Relaxed structures: InGaTe2

In InGaTe2, one Te atom in 16 was replaced by Ge or Sn. All runs used one cell of 32 atoms, in which the atoms and the lattice relaxed.

Ge substituting for Te in InGaTe2 (I4/mcm), 1 in 16, relaxed in r2SCAN:
{"group": "Imm2", "cell": {"a": 11.805, "b": 13.662, "c": 11.901}, "sites": [["Ga", "4d", 0, 0.1242, 0.9955], ["Ga", "4d", 0, 0.1244, 0.5038], ["Ga", "4d", 0, 0.3754, 0.9975], ["Ga", "4d", 0, 0.3821, 0.4855], ["Ge", "2b", 0, 0.5, 0.3207], ["In", "8e", 0.2107, 0.3791, 0.2588], ["In", "8e", 0.239, 0.3736, 0.7505], ["Te", "2a", 0, 0, 0.3332], ["Te", "2a", 0, 0, 0.6739], ["Te", "2b", 0, 0.5, 0.6686], ["Te", "4c", 0.1714, 0, 0.0001], ["Te", "4c", 0.1725, 0.5, 0.0016], ["Te", "4d", 0, 0.2494, 0.1689], ["Te", "4d", 0, 0.2505, 0.8279], ["Te", "8e", 0.171, 0.2508, 0.5012]]}

Ge substituting for Te in InGaTe2 (I4/mcm), 1 in 16, relaxed in PBEsol:
{"group": "Imm2", "cell": {"a": 11.384, "b": 13.466, "c": 11.523}, "sites": [["Ga", "4d", 0, 0.125, 0.0013], ["Ga", "4d", 0, 0.1258, 0.5036], ["Ga", "4d", 0, 0.3749, 0.9988], ["Ga", "4d", 0, 0.3837, 0.4795], ["Ge", "2b", 0, 0.5, 0.3044], ["In", "8e", 0.2311, 0.3792, 0.2552], ["In", "8e", 0.2428, 0.3742, 0.7518], ["Te", "2a", 0, 0, 0.3261], ["Te", "2a", 0, 0, 0.6822], ["Te", "2b", 0, 0.5, 0.6729], ["Te", "4c", 0.1795, 0, 0.0031], ["Te", "4c", 0.1805, 0.5, 0.9988], ["Te", "4d", 0, 0.2478, 0.8221], ["Te", "4d", 0, 0.2514, 0.1797], ["Te", "8e", 0.1795, 0.25, 0.5032]]}

Ge substituting for Te in InGaTe2 (I4/mcm), 1 in 16, relaxed in HSE06:
{"group": "Imm2", "cell": {"a": 11.675, "b": 13.701, "c": 11.84}, "sites": [["Ga", "4d", 0, 0.1242, 0.9985], ["Ga", "4d", 0, 0.1249, 0.5041], ["Ga", "4d", 0, 0.3747, 0.9983], ["Ga", "4d", 0, 0.3813, 0.4847], ["Ge", "2b", 0, 0.5, 0.3173], ["In", "8e", 0.2203, 0.3783, 0.2543], ["In", "8e", 0.2414, 0.3755, 0.7506], ["Te", "2a", 0, 0, 0.3333], ["Te", "2a", 0, 0, 0.6755], ["Te", "2b", 0, 0.5, 0.6683], ["Te", "4c", 0.1728, 0, 0.0013], ["Te", "4c", 0.1735, 0.5, 0.0007], ["Te", "4d", 0, 0.2489, 0.8288], ["Te", "4d", 0, 0.2501, 0.1714], ["Te", "8e", 0.173, 0.2497, 0.5025]]}

Sn substituting for Te in InGaTe2 (I4/mcm), 1 in 16, relaxed in r2SCAN:
{"group": "Imm2", "cell": {"a": 11.763, "b": 13.699, "c": 12.042}, "sites": [["Ga", "4d", 0, 0.1236, 0.0033], ["Ga", "4d", 0, 0.1242, 0.5066], ["Ga", "4d", 0, 0.3737, 0.9992], ["Ga", "4d", 0, 0.3772, 0.4928], ["In", "8e", 0.2369, 0.3762, 0.2365], ["In", "8e", 0.2409, 0.3757, 0.7505], ["Sn", "2b", 0, 0.5, 0.3147], ["Te", "2a", 0, 0, 0.3385], ["Te", "2a", 0, 0, 0.678], ["Te", "2b", 0, 0.5, 0.6709], ["Te", "4c", 0.1719, 0.5, 0.9971], ["Te", "4c", 0.1721, 0, 0.0035], ["Te", "4d", 0, 0.2475, 0.8334], ["Te", "4d", 0, 0.2519, 0.1713], ["Te", "8e", 0.1732, 0.2464, 0.5089]]}

Sn substituting for Te in InGaTe2 (I4/mcm), 1 in 16, relaxed in PBEsol:
{"group": "Imm2", "cell": {"a": 11.421, "b": 13.498, "c": 11.59}, "sites": [["Ga", "4d", 0, 0.1247, 0.0041], ["Ga", "4d", 0, 0.1256, 0.5022], ["Ga", "4d", 0, 0.3747, 0.9998], ["Ga", "4d", 0, 0.3799, 0.4859], ["In", "8e", 0.2437, 0.3757, 0.7518], ["In", "8e", 0.2446, 0.3756, 0.2503], ["Sn", "2b", 0, 0.5, 0.2955], ["Te", "2a", 0, 0, 0.3259], ["Te", "2a", 0, 0, 0.6811], ["Te", "2b", 0, 0.5, 0.6747], ["Te", "4c", 0.1794, 0, 0.0019], ["Te", "4c", 0.1797, 0.5, 0.9972], ["Te", "4d", 0, 0.247, 0.8243], ["Te", "4d", 0, 0.2521, 0.1801], ["Te", "8e", 0.1805, 0.2475, 0.5058]]}

Sn substituting for Te in InGaTe2 (I4/mcm), 1 in 16, relaxed in HSE06:
{"group": "Imm2", "cell": {"a": 11.696, "b": 13.703, "c": 11.976}, "sites": [["Ga", "4d", 0, 0.1238, 0.0037], ["Ga", "4d", 0, 0.1246, 0.5054], ["Ga", "4d", 0, 0.3739, 0.9993], ["Ga", "4d", 0, 0.3777, 0.4917], ["In", "8e", 0.2419, 0.3752, 0.2397], ["In", "8e", 0.243, 0.3763, 0.7511], ["Sn", "2b", 0, 0.5, 0.3103], ["Te", "2a", 0, 0, 0.3368], ["Te", "2a", 0, 0, 0.6776], ["Te", "2b", 0, 0.5, 0.6709], ["Te", "4c", 0.1725, 0.5, 0.9972], ["Te", "4c", 0.1728, 0, 0.0031], ["Te", "4d", 0, 0.2468, 0.8323], ["Te", "4d", 0, 0.2519, 0.1718], ["Te", "8e", 0.1742, 0.2462, 0.5081]]}

Sn substituting for Te in InGaTe2 (I4/mcm), 1 in 16, relaxed in HSEsol:
{"group": "Imm2", "cell": {"a": 11.457, "b": 13.536, "c": 11.672}, "sites": [["Ga", "4d", 0, 0.1242, 0.0033], ["Ga", "4d", 0, 0.125, 0.5037], ["Ga", "4d", 0, 0.3743, 0.9996], ["Ga", "4d", 0, 0.3784, 0.489], ["In", "8e", 0.2416, 0.3754, 0.2464], ["In", "8e", 0.2437, 0.3762, 0.7513], ["Sn", "2b", 0, 0.5, 0.3041], ["Te", "2a", 0, 0, 0.3312], ["Te", "2a", 0, 0, 0.6792], ["Te", "2b", 0, 0.5, 0.6726], ["Te", "4c", 0.1758, 0, 0.0017], ["Te", "4c", 0.1758, 0.5, 0.9974], ["Te", "4d", 0, 0.2471, 0.8281], ["Te", "4d", 0, 0.2514, 0.1754], ["Te", "8e", 0.1772, 0.247, 0.5065]]}
